Relaxed structures from a DFT study of In2O3 (Ia-3) with Sn on 1.56% of the In sites (4.8×10²⁰ cm⁻³); periodic array of neutral dopants, site beside 6 O, at the undoped r2SCAN lattice

They can include metastable forms, forms that only their symmetry keeps from distorting, and reference structures, such as a clean host or a free molecule. Many lattices were held, and may come from another functional.

A doped cell (63 In, 96 O and 1 Sn atoms), relaxed in r2SCAN on the undoped crystal's lattice:
160
Lattice="0 10.1568 10.1568 10.1568 0 10.1568 10.1568 10.1568 0" pbc="T T T"
Sn 0 0 0
In 5.078 5.078 0
O 8.786 8.853 0.896
O 6.053 6.51 1.337
O 3.737 4.112 1.43
In 7.275 5.083 2.538
In 7.957 10.152 2.549
In 5.072 7.614 2.882
In 10.173 12.699 2.892
O 4.112 1.43 3.737
O 6.05 3.658 3.736
O 3.736 6.05 3.658
O 9.183 8.734 3.707
O 6.418 9.183 3.65
O 11.502 11.12 3.654
O 1.43 3.737 4.112
O 6.5 6.42 4.106
O 8.737 11.501 4.081
In 5.078 0 5.078
In 7.614 2.882 5.072
In 0 5.078 5.078
In 5.078 5.078 5.078
In 10.157 5.078 5.078
In 2.538 7.275 5.083
In 7.612 7.955 5.078
In 5.078 10.157 5.078
In 10.159 10.155 5.077
In 12.7 12.353 5.085
O 3.658 3.736 6.05
O 8.733 6.42 6.044
O 11.577 8.813 6.046
O 6.508 11.496 6.041
O 6.51 1.337 6.053
O 9.183 3.65 6.418
O 4.106 6.5 6.42
O 6.044 8.733 6.42
O 11.125 11.579 6.417
O 9.189 13.807 6.416
O 6.42 4.106 6.5
O 11.496 6.041 6.508
O 1.337 6.053 6.51
O 8.812 9.186 6.487
O 13.898 11.124 6.506
In 5.083 2.538 7.275
In 10.156 7.615 7.275
In 2.882 5.072 7.614
In 7.955 5.078 7.612
In 17.422 10.14 7.615
In 7.275 10.156 7.615
In 12.352 10.155 7.619
In 7.96 15.228 7.613
In 10.152 2.549 7.957
In 5.078 7.612 7.955
In 15.228 7.613 7.96
In 10.158 12.695 7.961
O 11.501 4.081 8.737
O 6.42 6.044 8.733
O 3.707 9.183 8.734
O 13.896 9.188 8.734
O 8.815 11.124 8.73
O 11.5 14.268 8.737
O 8.853 0.896 8.786
O 9.186 6.487 8.812
O 11.124 8.73 8.815
O 6.046 11.577 8.813
O 16.233 11.576 8.813
O 14.272 13.806 8.818
O 9.194 16.66 8.812
O 0.896 8.786 8.853
O 8.734 3.707 9.183
O 3.65 6.418 9.183
O 13.807 6.416 9.189
O 6.487 8.812 9.186
O 16.66 8.812 9.194
O 11.583 11.498 9.19
O 8.734 13.896 9.188
In 7.615 17.422 10.14
In 12.699 2.892 10.173
In 5.078 5.078 10.157
In 10.155 5.077 10.159
In 7.615 7.275 10.156
In 2.549 7.957 10.152
In 12.695 7.961 10.158
In 5.077 10.159 10.155
In 10.157 10.157 10.157
In 15.237 10.155 10.158
In 7.619 12.352 10.155
In 17.764 12.357 10.162
In 12.699 13.038 10.157
In 10.158 15.237 10.155
O 11.579 6.417 11.125
O 8.73 8.815 11.124
O 3.654 11.502 11.12
O 13.827 11.501 11.128
O 6.506 13.898 11.124
O 16.663 13.896 11.13
O 11.579 16.606 11.131
O 11.12 3.654 11.502
O 6.041 6.508 11.496
O 4.081 8.737 11.501
O 14.268 8.737 11.5
O 19.417 11.528 11.461
O 9.19 11.583 11.498
O 11.128 13.827 11.501
O 11.461 19.417 11.528
O 8.813 6.046 11.577
O 11.498 9.19 11.583
O 6.417 11.125 11.579
O 16.606 11.131 11.579
O 13.894 14.269 11.58
O 8.813 16.233 11.576
In 10.155 7.619 12.352
In 5.085 12.7 12.353
In 15.235 12.702 12.358
In 10.162 17.764 12.357
In 12.353 5.085 12.7
In 2.892 10.173 12.699
In 7.961 10.158 12.695
In 13.038 10.157 12.699
In 12.358 15.235 12.702
In 17.432 15.242 12.699
In 10.157 12.699 13.038
In 15.231 17.776 13.038
O 6.416 9.189 13.807
O 11.501 11.128 13.827
O 8.818 14.272 13.806
O 18.977 14.261 13.804
O 13.893 16.207 13.814
O 11.124 6.506 13.898
O 9.188 8.734 13.896
O 14.269 11.58 13.894
O 16.207 13.814 13.893
O 11.13 16.663 13.896
O 13.806 8.818 14.272
O 8.737 11.5 14.268
O 11.58 13.894 14.269
O 16.656 16.578 14.264
O 13.804 18.977 14.261
In 7.613 7.96 15.228
In 10.155 10.158 15.237
In 12.702 12.358 15.235
In 17.776 13.038 15.231
In 15.236 15.236 15.236
In 12.699 17.432 15.242
O 11.576 8.813 16.233
O 13.814 13.893 16.207
O 18.884 16.576 16.201
O 11.131 11.579 16.606
O 14.264 16.656 16.578
O 16.201 18.884 16.576
O 8.812 9.194 16.66
O 13.896 11.13 16.663
O 16.578 14.264 16.656
In 10.14 7.615 17.422
In 15.242 12.699 17.432
In 12.357 10.162 17.764
In 13.038 15.231 17.776
O 16.576 16.201 18.884
O 14.261 13.804 18.977
O 11.528 11.461 19.417

A doped cell (63 In, 96 O and 1 Sn atoms), relaxed in r2SCAN on the undoped crystal's lattice:
160
Lattice="0 10.1568 10.1568 10.1568 0 10.1568 10.1568 10.1568 0" pbc="T T T"
In 0.001 0.001 0.004
In 5.076 5.078 0.001
O 8.732 8.82 0.97
O 6.048 6.502 1.343
O 3.736 4.108 1.428
In 7.277 5.082 2.538
In 7.958 10.157 2.539
In 5.076 7.621 2.878
In 10.157 12.693 2.887
O 4.113 1.427 3.74
O 3.738 6.052 3.654
O 9.183 8.72 3.745
O 6.415 9.191 3.653
O 11.499 11.126 3.654
O 6.05 3.659 3.757
O 1.43 3.738 4.113
O 6.508 6.421 4.112
O 8.732 11.494 4.108
In 5.078 0.002 5.078
In 7.617 2.877 5.066
In 0.001 5.079 5.081
In 5.079 5.091 5.073
In 2.537 7.278 5.076
In 7.602 7.97 5.076
In 10.158 10.156 5.074
In 12.701 12.354 5.079
O 3.691 3.735 6.049
O 11.583 8.816 6.048
O 6.503 11.498 6.048
O 6.499 1.366 6.056
O 8.659 6.373 6.103
O 4.117 6.501 6.419
O 6.045 8.739 6.418
O 11.126 11.579 6.419
O 9.186 13.812 6.418
O 9.167 3.714 6.471
O 6.476 4.149 6.548
O 1.349 6.048 6.503
O 11.475 6.051 6.501
O 8.815 9.162 6.5
O 13.893 11.125 6.503
In 5.073 2.528 7.285
In 10.169 7.63 7.271
In 2.888 5.078 7.618
Sn 7.975 5.078 7.618
In 7.276 10.158 7.615
In 12.352 10.157 7.619
In 17.433 10.156 7.62
In 7.958 15.235 7.618
In 10.169 2.527 7.964
In 5.073 7.629 7.95
In 15.233 7.616 7.959
In 10.156 12.696 7.958
O 8.815 0.994 8.735
O 11.475 4.106 8.734
O 6.476 6.008 8.687
O 3.736 9.188 8.732
O 13.888 9.184 8.732
O 8.815 11.12 8.73
O 11.506 14.265 8.732
O 9.167 6.443 8.764
O 0.97 8.735 8.817
O 11.114 8.72 8.823
O 6.046 11.573 8.815
O 16.202 11.574 8.817
O 14.273 13.812 8.816
O 9.186 16.658 8.817
O 8.659 3.784 9.132
O 3.691 6.422 9.186
O 13.804 6.415 9.186
O 6.499 8.791 9.18
O 16.66 8.816 9.187
O 11.58 11.495 9.186
O 8.733 13.891 9.188
In 12.701 2.877 10.161
In 10.166 5.071 10.171
In 7.617 7.28 10.17
In 2.544 7.959 10.156
In 12.697 7.959 10.158
In 15.231 10.15 10.159
In 5.078 10.155 10.158
In 10.159 10.162 10.159
In 17.759 12.344 10.16
In 7.616 12.353 10.156
In 12.694 13.035 10.159
In 10.157 15.235 10.154
In 15.236 15.223 10.162
In 7.617 17.431 10.157
O 11.576 6.418 11.123
O 8.736 8.812 11.12
O 3.656 11.495 11.129
O 13.811 11.497 11.125
O 6.501 13.892 11.136
O 16.664 13.892 11.123
O 11.587 16.576 11.122
O 11.121 3.649 11.495
O 6.05 6.498 11.478
O 4.113 8.73 11.496
O 14.262 8.731 11.497
O 9.185 11.579 11.501
O 19.34 11.593 11.49
O 11.125 13.813 11.5
O 8.815 6.045 11.56
O 11.497 9.187 11.58
O 6.42 11.124 11.58
O 16.572 11.123 11.583
O 13.895 14.261 11.581
O 8.819 16.203 11.584
O 11.499 19.344 11.581
In 10.157 17.777 12.348
In 10.161 7.621 12.356
In 5.08 12.696 12.357
In 15.233 12.692 12.357
In 12.355 5.078 12.7
In 2.883 10.157 12.696
In 7.959 10.157 12.696
In 13.037 10.157 12.696
In 12.355 15.236 12.692
In 17.434 15.231 12.697
In 10.161 12.693 13.036
In 15.236 17.774 13.035
O 6.42 9.19 13.812
O 11.497 11.127 13.812
O 8.815 14.269 13.832
O 18.976 14.267 13.808
O 13.892 16.206 13.807
O 11.125 6.501 13.892
O 9.185 8.734 13.891
O 14.262 11.583 13.894
O 16.205 13.812 13.892
O 11.121 16.664 13.897
O 13.811 8.817 14.267
O 8.736 11.502 14.271
O 11.576 13.896 14.269
O 16.658 16.578 14.256
O 13.813 18.975 14.263
In 7.616 7.961 15.236
In 10.159 10.152 15.232
In 15.231 10.164 15.233
In 12.697 12.355 15.234
In 17.774 13.039 15.235
In 10.166 15.243 15.221
In 15.233 15.235 15.234
In 12.701 17.436 15.23
O 11.58 8.818 16.206
O 13.804 13.898 16.206
O 18.89 16.579 16.204
O 11.114 11.594 16.569
O 14.256 16.66 16.575
O 16.203 18.897 16.576
O 8.815 9.193 16.662
O 13.888 11.13 16.66
O 16.573 14.267 16.658
In 10.156 7.617 17.434
In 15.233 12.697 17.433
In 12.352 10.156 17.772
In 13.031 15.235 17.774
O 16.573 16.204 18.89
O 14.256 13.81 18.973
O 11.583 11.498 19.344
